Relaxed structures: Mg2PtPd3

Films of Mg2PtPd3 with (100) faces were cut to different thicknesses. Each has the bulk's composition, and bare surfaces. Indices refer to the conventional cell of the ordered crystal (Cmmm). On the tetragonal axes of the simpler crystal in which Mg and Pt aren't told apart, (100) is of the type {110}. The in-plane lattice was held at the bulk's, and all atoms relaxed.

The (100) surface of Mg2PtPd3 (Cmmm), 4.0 Å film, relaxed in r2SCAN:
12
Lattice="3.7766 0 0 0 12.2101 0 0 0 14.996" pbc="T T F"
Pd 1.888 0 6.263
Mg 0 1.999 6.346
Mg 0 10.211 6.346
Pd 1.888 4.145 6.724
Pd 1.888 8.065 6.724
Pt 0 6.105 6.81
Pt 0 0 8.186
Pd 1.888 1.96 8.272
Pd 1.888 10.25 8.272
Mg 0 4.106 8.65
Pd 1.888 6.105 8.733
Mg 0 8.104 8.65

The (100) surface of Mg2PtPd3 (Cmmm), 4.0 Å film, relaxed in PBEsol:
12
Lattice="3.7716 0 0 0 12.101 0 0 0 14.996" pbc="T T F"
Pd 1.886 0 6.227
Mg 0 2.023 6.294
Mg 0 10.078 6.294
Pd 1.886 4.133 6.765
Pd 1.886 7.968 6.765
Pt 0 6.051 6.875
Pt 0 0 8.121
Pd 1.886 1.917 8.231
Pd 1.886 10.184 8.231
Mg 0 4.028 8.702
Mg 0 8.073 8.702
Pd 1.886 6.051 8.769

The (100) surface of Mg2PtPd3 (Cmmm), 6.0 Å film, relaxed in r2SCAN:
18
Lattice="3.7766 0 0 0 12.2101 0 0 0 16.992" pbc="T T F"
Mg 0 1.933 6.455
Pd 1.888 4.015 6.545
Pd 1.888 8.195 6.545
Mg 0 10.277 6.455
Pd 1.888 0 6.571
Pt 0 6.105 6.604
Pt 0 0 8.496
Pd 1.888 2.076 8.496
Mg 0 4.179 8.496
Pd 1.888 6.105 8.496
Mg 0 8.031 8.496
Pd 1.888 10.134 8.496
Pd 1.888 0 10.421
Pd 1.888 4.015 10.447
Pt 0 6.105 10.388
Pd 1.888 8.195 10.447
Mg 0 1.933 10.537
Mg 0 10.277 10.537

The (100) surface of Mg2PtPd3 (Cmmm), 6.0 Å film, relaxed in PBEsol:
18
Lattice="3.7716 0 0 0 12.101 0 0 0 16.992" pbc="T T F"
Mg 0 1.928 6.437
Mg 0 10.173 6.437
Pd 1.886 0 6.602
Pd 1.886 4.01 6.556
Pt 0 6.051 6.608
Pd 1.886 8.091 6.556
Pt 0 0 8.496
Pd 1.886 2.062 8.496
Mg 0 4.131 8.496
Pd 1.886 6.051 8.496
Mg 0 7.97 8.496
Pd 1.886 10.039 8.496
Pd 1.886 0 10.39
Pd 1.886 4.01 10.436
Pt 0 6.051 10.384
Pd 1.886 8.091 10.436
Mg 0 1.928 10.555
Mg 0 10.173 10.555

The (100) surface of Mg2PtPd3 (Cmmm), 8.0 Å film, relaxed in r2SCAN:
24
Lattice="3.7766 0 0 0 12.2101 0 0 0 18.988" pbc="T T F"
Mg 0 1.974 6.448
Mg 0 10.236 6.448
Pd 1.888 0 6.559
Pd 1.888 4.055 6.565
Pt 0 6.105 6.615
Pd 1.888 8.155 6.565
Pt 0 0 8.457
Pd 1.888 2.078 8.463
Mg 0 4.199 8.511
Pd 1.888 6.105 8.546
Mg 0 8.011 8.511
Pd 1.888 10.132 8.463
Pd 1.888 0 10.442
Mg 0 1.906 10.477
Pd 1.888 4.027 10.525
Pt 0 6.105 10.531
Pd 1.888 8.183 10.525
Mg 0 10.304 10.477
Pt 0 0 12.373
Pd 1.888 2.05 12.423
Pd 1.888 6.105 12.429
Pd 1.888 10.16 12.423
Mg 0 4.131 12.54
Mg 0 8.079 12.54

The (100) surface of Mg2PtPd3 (Cmmm), 8.0 Å film, relaxed in PBEsol:
24
Lattice="3.7716 0 0 0 12.101 0 0 0 18.988" pbc="T T F"
Mg 0 1.974 6.431
Mg 0 10.127 6.431
Pd 1.886 0 6.565
Pd 1.886 4.057 6.591
Pt 0 6.051 6.644
Pd 1.886 8.044 6.591
Pt 0 0 8.439
Pd 1.886 2.057 8.45
Mg 0 4.153 8.535
Mg 0 7.948 8.535
Pd 1.886 10.044 8.45
Pd 1.886 6.051 8.574
Pd 1.886 0 10.414
Mg 0 1.897 10.453
Pd 1.886 3.993 10.538
Pt 0 6.051 10.549
Pd 1.886 8.108 10.538
Mg 0 10.204 10.453
Pt 0 0 12.344
Pd 1.886 1.993 12.397
Pd 1.886 6.051 12.423
Pd 1.886 10.108 12.397
Mg 0 4.076 12.557
Mg 0 8.025 12.557
